Relaxed structures: TiPt2S2Se4

Hydrostatic pressure was applied to TiPt2S2Se4. The atoms and the lattice relaxed at each pressure.

TiPt2S2Se4 (P3m1), relaxed in LDA (GPAW) (doubtful: it relaxed to a cell whose proportions differ from the given one's by over 8%):
{"group": "P3m1", "cell": {"a": 3.605, "c": 15.248}, "sites": [["Pt", "1a", 0, 0, 0.0056], ["Pt", "1a", 0, 0, 0.3342], ["S", "1b", "1/3", "2/3", 0.4121], ["S", "1c", "2/3", "1/3", 0.5751], ["Se", "1b", "1/3", "2/3", 0.0926], ["Se", "1b", "1/3", "2/3", 0.7568], ["Se", "1c", "2/3", "1/3", 0.2487], ["Se", "1c", "2/3", "1/3", 0.9179], ["Ti", "1a", 0, 0, 0.657]]}

TiPt2S2Se4 (P3m1), relaxed in BEEF-vdW (VASP) (doubtful: it relaxed to a cell whose proportions differ from the given one's by over 8%):
{"group": "P3m1", "cell": {"a": 3.657, "c": 18.588}, "sites": [["Pt", "1a", 0, 0, 0.0011], ["Pt", "1a", 0, 0, 0.3421], ["S", "1b", "1/3", "2/3", 0.4082], ["S", "1c", "2/3", "1/3", 0.5863], ["Se", "1b", "1/3", "2/3", 0.0758], ["Se", "1b", "1/3", "2/3", 0.7381], ["Se", "1c", "2/3", "1/3", 0.2686], ["Se", "1c", "2/3", "1/3", 0.9264], ["Ti", "1a", 0, 0, 0.6535]]}

TiPt2S2Se4 (P3m1), relaxed in r2SCAN+D3(BJ)+SOC (our DFT code):
{"group": "P3m1", "cell": {"a": 3.613, "c": 16.715}, "sites": [["Pt", "1a", 0, 0, 0.0027], ["Pt", "1a", 0, 0, 0.3398], ["S", "1b", "1/3", "2/3", 0.4125], ["S", "1c", "2/3", "1/3", 0.5789], ["Se", "1b", "1/3", "2/3", 0.0841], ["Se", "1b", "1/3", "2/3", 0.7465], ["Se", "1c", "2/3", "1/3", 0.2597], ["Se", "1c", "2/3", "1/3", 0.9213], ["Ti", "1a", 0, 0, 0.6546]]}

TiPt2S2Se4 (P3m1), relaxed in HSE06+D3(BJ) (our DFT code):
{"group": "P3m1", "cell": {"a": 3.587, "c": 15.673}, "sites": [["Pt", "1a", 0, 0, 0.007], ["Pt", "1a", 0, 0, 0.3345], ["S", "1b", "1/3", "2/3", 0.4111], ["S", "1c", "2/3", "1/3", 0.5752], ["Se", "1b", "1/3", "2/3", 0.0922], ["Se", "1b", "1/3", "2/3", 0.7525], ["Se", "1c", "2/3", "1/3", 0.2507], ["Se", "1c", "2/3", "1/3", 0.9212], ["Ti", "1a", 0, 0, 0.6555]]}

TiPt2S2Se4 (P3m1), relaxed in optB88-vdW (CP2K):
{"group": "P3m1", "cell": {"a": 3.662, "c": 16.68}, "sites": [["Pt", "1a", 0, 0, 0.0023], ["Pt", "1a", 0, 0, 0.3416], ["S", "1b", "1/3", "2/3", 0.4152], ["S", "1c", "2/3", "1/3", 0.5776], ["Se", "1b", "1/3", "2/3", 0.0859], ["Se", "1b", "1/3", "2/3", 0.7463], ["Se", "1c", "2/3", "1/3", 0.2591], ["Se", "1c", "2/3", "1/3", 0.9189], ["Ti", "1a", 0, 0, 0.6531]]}

TiPt2S2Se4 (P3m1), at 1 GPa, relaxed in r2SCAN+D3(BJ) (our DFT code):
{"group": "P3m1", "cell": {"a": 3.61, "c": 16.223}, "sites": [["Pt", "1a", 0, 0, 0.0038], ["Pt", "1a", 0, 0, 0.3383], ["S", "1b", "1/3", "2/3", 0.4131], ["S", "1c", "2/3", "1/3", 0.577], ["Se", "1b", "1/3", "2/3", 0.0873], ["Se", "1b", "1/3", "2/3", 0.7492], ["Se", "1c", "2/3", "1/3", 0.2562], ["Se", "1c", "2/3", "1/3", 0.9201], ["Ti", "1a", 0, 0, 0.6549]]}

TiPt2S2Se4 (P3m1), at 1 GPa, relaxed in rVV10 (our DFT code):
{"group": "P3m1", "cell": {"a": 3.686, "c": 16.094}, "sites": [["Pt", "1a", 0, 0, 0.0038], ["Pt", "1a", 0, 0, 0.3376], ["S", "1b", "1/3", "2/3", 0.4143], ["S", "1c", "2/3", "1/3", 0.577], ["Se", "1b", "1/3", "2/3", 0.0898], ["Se", "1b", "1/3", "2/3", 0.7517], ["Se", "1c", "2/3", "1/3", 0.2533], ["Se", "1c", "2/3", "1/3", 0.9177], ["Ti", "1a", 0, 0, 0.6549]]}

TiPt2S2Se4 (P3m1), at 1 GPa, relaxed in LDA (GPAW):
{"group": "P3m1", "cell": {"a": 3.597, "c": 15.04}, "sites": [["Pt", "1a", 0, 0, 0.0061], ["Pt", "1a", 0, 0, 0.3343], ["S", "1b", "1/3", "2/3", 0.4132], ["S", "1c", "2/3", "1/3", 0.5733], ["Se", "1b", "1/3", "2/3", 0.0943], ["Se", "1b", "1/3", "2/3", 0.7575], ["Se", "1c", "2/3", "1/3", 0.2476], ["Se", "1c", "2/3", "1/3", 0.9171], ["Ti", "1a", 0, 0, 0.6566]]}

TiPt2S2Se4 (P3m1), at 1 GPa, relaxed in BEEF-vdW (VASP):
{"group": "P3m1", "cell": {"a": 3.654, "c": 17.01}, "sites": [["Pt", "1a", 0, 0, 0.0024], ["Pt", "1a", 0, 0, 0.3386], ["S", "1b", "1/3", "2/3", 0.4107], ["S", "1c", "2/3", "1/3", 0.582], ["Se", "1b", "1/3", "2/3", 0.0838], ["Se", "1b", "1/3", "2/3", 0.7473], ["Se", "1c", "2/3", "1/3", 0.2587], ["Se", "1c", "2/3", "1/3", 0.9211], ["Ti", "1a", 0, 0, 0.6555]]}

TiPt2S2Se4 (P3m1), at 1 GPa, relaxed in HSE06+D3(BJ) (our DFT code):
{"group": "P3m1", "cell": {"a": 3.583, "c": 15.375}, "sites": [["Pt", "1a", 0, 0, 0.0076], ["Pt", "1a", 0, 0, 0.334], ["S", "1b", "1/3", "2/3", 0.4119], ["S", "1c", "2/3", "1/3", 0.5738], ["Se", "1b", "1/3", "2/3", 0.0941], ["Se", "1b", "1/3", "2/3", 0.7542], ["Se", "1c", "2/3", "1/3", 0.2488], ["Se", "1c", "2/3", "1/3", 0.9202], ["Ti", "1a", 0, 0, 0.6556]]}

TiPt2S2Se4 (P3m1), at 2 GPa, relaxed in r2SCAN+D3(BJ) (our DFT code):
{"group": "P3m1", "cell": {"a": 3.606, "c": 15.866}, "sites": [["Pt", "1a", 0, 0, 0.0045], ["Pt", "1a", 0, 0, 0.3373], ["S", "1b", "1/3", "2/3", 0.4137], ["S", "1c", "2/3", "1/3", 0.5756], ["Se", "1b", "1/3", "2/3", 0.0896], ["Se", "1b", "1/3", "2/3", 0.7514], ["Se", "1c", "2/3", "1/3", 0.2536], ["Se", "1c", "2/3", "1/3", 0.9191], ["Ti", "1a", 0, 0, 0.6553]]}

TiPt2S2Se4 (P3m1), at 2 GPa, relaxed in rVV10 (our DFT code):
{"group": "P3m1", "cell": {"a": 3.678, "c": 15.837}, "sites": [["Pt", "1a", 0, 0, 0.0041], ["Pt", "1a", 0, 0, 0.3374], ["S", "1b", "1/3", "2/3", 0.4152], ["S", "1c", "2/3", "1/3", 0.5757], ["Se", "1b", "1/3", "2/3", 0.0914], ["Se", "1b", "1/3", "2/3", 0.7529], ["Se", "1c", "2/3", "1/3", 0.2518], ["Se", "1c", "2/3", "1/3", 0.9167], ["Ti", "1a", 0, 0, 0.6549]]}

TiPt2S2Se4 (P3m1), at 2 GPa, relaxed in LDA (GPAW):
{"group": "P3m1", "cell": {"a": 3.589, "c": 14.882}, "sites": [["Pt", "1a", 0, 0, 0.0063], ["Pt", "1a", 0, 0, 0.3345], ["S", "1b", "1/3", "2/3", 0.4143], ["S", "1c", "2/3", "1/3", 0.572], ["Se", "1b", "1/3", "2/3", 0.0955], ["Se", "1b", "1/3", "2/3", 0.7581], ["Se", "1c", "2/3", "1/3", 0.2468], ["Se", "1c", "2/3", "1/3", 0.9163], ["Ti", "1a", 0, 0, 0.6562]]}

TiPt2S2Se4 (P3m1), at 2 GPa, relaxed in BEEF-vdW (VASP):
{"group": "P3m1", "cell": {"a": 3.649, "c": 16.44}, "sites": [["Pt", "1a", 0, 0, 0.0028], ["Pt", "1a", 0, 0, 0.3386], ["S", "1b", "1/3", "2/3", 0.4131], ["S", "1c", "2/3", "1/3", 0.5789], ["Se", "1b", "1/3", "2/3", 0.0868], ["Se", "1b", "1/3", "2/3", 0.7496], ["Se", "1c", "2/3", "1/3", 0.2562], ["Se", "1c", "2/3", "1/3", 0.9189], ["Ti", "1a", 0, 0, 0.6551]]}

TiPt2S2Se4 (P3m1), at 2 GPa, relaxed in HSE06+D3(BJ) (our DFT code):
{"group": "P3m1", "cell": {"a": 3.577, "c": 15.143}, "sites": [["Pt", "1a", 0, 0, 0.0078], ["Pt", "1a", 0, 0, 0.3337], ["S", "1b", "1/3", "2/3", 0.4127], ["S", "1c", "2/3", "1/3", 0.5726], ["Se", "1b", "1/3", "2/3", 0.0955], ["Se", "1b", "1/3", "2/3", 0.7555], ["Se", "1c", "2/3", "1/3", 0.2474], ["Se", "1c", "2/3", "1/3", 0.9192], ["Ti", "1a", 0, 0, 0.6556]]}

TiPt2S2Se4 (P3m1), at 4 GPa, relaxed in r2SCAN+D3(BJ) (our DFT code):
{"group": "P3m1", "cell": {"a": 3.596, "c": 15.358}, "sites": [["Pt", "1a", 0, 0, 0.0058], ["Pt", "1a", 0, 0, 0.3359], ["S", "1b", "1/3", "2/3", 0.4146], ["S", "1c", "2/3", "1/3", 0.5732], ["Se", "1b", "1/3", "2/3", 0.0933], ["Se", "1b", "1/3", "2/3", 0.7543], ["Se", "1c", "2/3", "1/3", 0.2498], ["Se", "1c", "2/3", "1/3", 0.9177], ["Ti", "1a", 0, 0, 0.6555]]}

TiPt2S2Se4 (P3m1), at 4 GPa, relaxed in rVV10 (our DFT code):
{"group": "P3m1", "cell": {"a": 3.663, "c": 15.462}, "sites": [["Pt", "1a", 0, 0, 0.0047], ["Pt", "1a", 0, 0, 0.337], ["S", "1b", "1/3", "2/3", 0.4166], ["S", "1c", "2/3", "1/3", 0.5736], ["Se", "1b", "1/3", "2/3", 0.0939], ["Se", "1b", "1/3", "2/3", 0.7547], ["Se", "1c", "2/3", "1/3", 0.2495], ["Se", "1c", "2/3", "1/3", 0.9153], ["Ti", "1a", 0, 0, 0.6547]]}

TiPt2S2Se4 (P3m1), at 4 GPa, relaxed in LDA (GPAW):
{"group": "P3m1", "cell": {"a": 3.573, "c": 14.643}, "sites": [["Pt", "1a", 0, 0, 0.0065], ["Pt", "1a", 0, 0, 0.3349], ["S", "1b", "1/3", "2/3", 0.4161], ["S", "1c", "2/3", "1/3", 0.5699], ["Se", "1b", "1/3", "2/3", 0.0972], ["Se", "1b", "1/3", "2/3", 0.7591], ["Se", "1c", "2/3", "1/3", 0.2457], ["Se", "1c", "2/3", "1/3", 0.9148], ["Ti", "1a", 0, 0, 0.6558]]}

TiPt2S2Se4 (P3m1), at 4 GPa, relaxed in BEEF-vdW (VASP):
{"group": "P3m1", "cell": {"a": 3.636, "c": 15.819}, "sites": [["Pt", "1a", 0, 0, 0.004], ["Pt", "1a", 0, 0, 0.3379], ["S", "1b", "1/3", "2/3", 0.4151], ["S", "1c", "2/3", "1/3", 0.5756], ["Se", "1b", "1/3", "2/3", 0.0909], ["Se", "1b", "1/3", "2/3", 0.7524], ["Se", "1c", "2/3", "1/3", 0.2525], ["Se", "1c", "2/3", "1/3", 0.9169], ["Ti", "1a", 0, 0, 0.6548]]}

TiPt2S2Se4 (P3m1), at 4 GPa, relaxed in r2SCAN+D3(BJ)+SOC (our DFT code):
{"group": "P3m1", "cell": {"a": 3.594, "c": 15.399}, "sites": [["Pt", "1a", 0, 0, 0.0054], ["Pt", "1a", 0, 0, 0.3363], ["S", "1b", "1/3", "2/3", 0.4148], ["S", "1c", "2/3", "1/3", 0.5734], ["Se", "1b", "1/3", "2/3", 0.0927], ["Se", "1b", "1/3", "2/3", 0.7541], ["Se", "1c", "2/3", "1/3", 0.2503], ["Se", "1c", "2/3", "1/3", 0.9174], ["Ti", "1a", 0, 0, 0.6555]]}

TiPt2S2Se4 (P3m1), at 4 GPa, relaxed in HSE06+D3(BJ) (our DFT code):
{"group": "P3m1", "cell": {"a": 3.565, "c": 14.805}, "sites": [["Pt", "1a", 0, 0, 0.0078], ["Pt", "1a", 0, 0, 0.3338], ["S", "1b", "1/3", "2/3", 0.4144], ["S", "1c", "2/3", "1/3", 0.5707], ["Se", "1b", "1/3", "2/3", 0.0972], ["Se", "1b", "1/3", "2/3", 0.7575], ["Se", "1c", "2/3", "1/3", 0.2457], ["Se", "1c", "2/3", "1/3", 0.9172], ["Ti", "1a", 0, 0, 0.6557]]}

TiPt2S2Se4 (P3m1), at 4 GPa, relaxed in optB88-vdW (CP2K):
{"group": "P3m1", "cell": {"a": 3.637, "c": 15.521}, "sites": [["Pt", "1a", 0, 0, 0.0043], ["Pt", "1a", 0, 0, 0.3385], ["S", "1b", "1/3", "2/3", 0.4174], ["S", "1c", "2/3", "1/3", 0.5732], ["Se", "1b", "1/3", "2/3", 0.0934], ["Se", "1b", "1/3", "2/3", 0.7532], ["Se", "1c", "2/3", "1/3", 0.2506], ["Se", "1c", "2/3", "1/3", 0.915], ["Ti", "1a", 0, 0, 0.6542]]}
